Relaxed structures: MgO

Biaxial strain was applied to MgO in the (001) plane. Positive strain is tensile. The atoms and the rest of the lattice relaxed, so that the only stress is the imposed one.

MgO (Fm-3m), -2.4% biaxial strain in the (001) plane, relaxed in PBEsol (Quantum ESPRESSO):
{"group": "I4/mmm", "cell": {"a": 2.91, "c": 4.283}, "sites": [["Mg", "2a", 0, 0, 0], ["O", "2b", 0, 0, 0.5]]}

MgO (Fm-3m), -2.4% biaxial strain in the (001) plane, relaxed in r2SCAN+D3(BJ) (VASP):
{"group": "I4/mmm", "cell": {"a": 2.881, "c": 4.234}, "sites": [["Mg", "2a", 0, 0, 0], ["O", "2b", 0, 0, 0.5]]}

MgO (Fm-3m), -1.2% biaxial strain in the (001) plane, relaxed in PBEsol (Quantum ESPRESSO):
{"group": "I4/mmm", "cell": {"a": 2.946, "c": 4.249}, "sites": [["Mg", "2a", 0, 0, 0], ["O", "2b", 0, 0, 0.5]]}

MgO (Fm-3m), -1.2% biaxial strain in the (001) plane, relaxed in r2SCAN+D3(BJ) (VASP):
{"group": "I4/mmm", "cell": {"a": 2.917, "c": 4.204}, "sites": [["Mg", "2a", 0, 0, 0], ["O", "2b", 0, 0, 0.5]]}

MgO (Fm-3m), +1.2% biaxial strain in the (001) plane, relaxed in PBEsol (Quantum ESPRESSO):
{"group": "I4/mmm", "cell": {"a": 3.017, "c": 4.186}, "sites": [["Mg", "2a", 0, 0, 0], ["O", "2b", 0, 0, 0.5]]}

MgO (Fm-3m), +1.2% biaxial strain in the (001) plane, relaxed in r2SCAN+D3(BJ) (VASP):
{"group": "I4/mmm", "cell": {"a": 2.987, "c": 4.147}, "sites": [["Mg", "2a", 0, 0, 0], ["O", "2b", 0, 0, 0.5]]}

MgO (Fm-3m), +2.4% biaxial strain in the (001) plane, relaxed in PBEsol (Quantum ESPRESSO):
{"group": "I4/mmm", "cell": {"a": 3.053, "c": 4.158}, "sites": [["Mg", "2a", 0, 0, 0], ["O", "2b", 0, 0, 0.5]]}

MgO (Fm-3m), +2.4% biaxial strain in the (001) plane, relaxed in r2SCAN+D3(BJ) (VASP):
{"group": "I4/mmm", "cell": {"a": 3.023, "c": 4.121}, "sites": [["Mg", "2a", 0, 0, 0], ["O", "2b", 0, 0, 0.5]]}

MgO (Fm-3m), +2.4% biaxial strain in the (001) plane, other dimensions held, relaxed in PBEsol (Quantum ESPRESSO):
{"group": "I4/mmm", "cell": {"a": 3.053, "c": 4.216}, "sites": [["Mg", "2a", 0, 0, 0], ["O", "2b", 0, 0, 0.5]]}

MgO (Fm-3m), +2.4% biaxial strain in the (001) plane, other dimensions held, relaxed in r2SCAN+D3(BJ) (VASP):
{"group": "I4/mmm", "cell": {"a": 3.023, "c": 4.175}, "sites": [["Mg", "2a", 0, 0, 0], ["O", "2b", 0, 0, 0.5]]}
